Relaxed structures: Sr2AlTaO6

In Sr2AlTaO6, every Ta atom was replaced by Sb or Bi. Each began in the structure of Sr2AlTaO6, and the atoms and the lattice relaxed within its symmetry.

Sr2AlSbO6 (Fm-3m), relaxed in PBE (VASP):
{"group": "Fm-3m", "cell": {"a": 7.859}, "sites": [["Al", "4b", 0, 0, 0.5], ["O", "24e", 0, 0, 0.254], ["Sb", "4a", 0, 0, 0], ["Sr", "8c", 0.25, 0.25, 0.25]]}

Sr2AlSbO6 (Fm-3m), relaxed in LDA (SIESTA):
{"group": "Fm-3m", "cell": {"a": 7.722}, "sites": [["Al", "4b", 0, 0, 0.5], ["O", "24e", 0, 0, 0.2558], ["Sb", "4a", 0, 0, 0], ["Sr", "8c", 0.25, 0.25, 0.25]]}

Sr2AlBiO6 (Fm-3m), unstable to distortion according to a learned potential, relaxed in PBE (VASP):
{"group": "Fm-3m", "cell": {"a": 8.046}, "sites": [["Al", "4b", 0, 0, 0.5], ["Bi", "4a", 0, 0, 0], ["O", "24e", 0, 0, 0.2606], ["Sr", "8c", 0.25, 0.25, 0.25]]}

Sr2AlBiO6 (Fm-3m), unstable to distortion according to a learned potential, relaxed in LDA (SIESTA):
{"group": "Fm-3m", "cell": {"a": 7.892}, "sites": [["Al", "4b", 0, 0, 0.5], ["Bi", "4a", 0, 0, 0], ["O", "24e", 0, 0, 0.262], ["Sr", "8c", 0.25, 0.25, 0.25]]}

Sr2AlBiO6 (Fm-3m), held on the lattice of Sr2AlTaO6, relaxed in PBE (VASP):
{"group": "Fm-3m", "cell": {"a": 7.86}, "sites": [["Al", "4b", 0, 0, 0.5], ["Bi", "4a", 0, 0, 0], ["O", "24e", 0, 0, 0.2612], ["Sr", "8c", 0.25, 0.25, 0.25]]}

Sr2AlBiO6 (Fm-3m), held on the lattice of Sr2AlTaO6, relaxed in r2SCAN (VASP):
{"group": "Fm-3m", "cell": {"a": 7.794}, "sites": [["Al", "4b", 0, 0, 0.5], ["Bi", "4a", 0, 0, 0], ["O", "24e", 0, 0, 0.2617], ["Sr", "8c", 0.25, 0.25, 0.25]]}

Sr2AlBiO6 (Fm-3m), held on the lattice of Sr2AlTaO6, relaxed in LDA (SIESTA):
{"group": "Fm-3m", "cell": {"a": 7.692}, "sites": [["Al", "4b", 0, 0, 0.5], ["Bi", "4a", 0, 0, 0], ["O", "24e", 0, 0, 0.2628], ["Sr", "8c", 0.25, 0.25, 0.25]]}
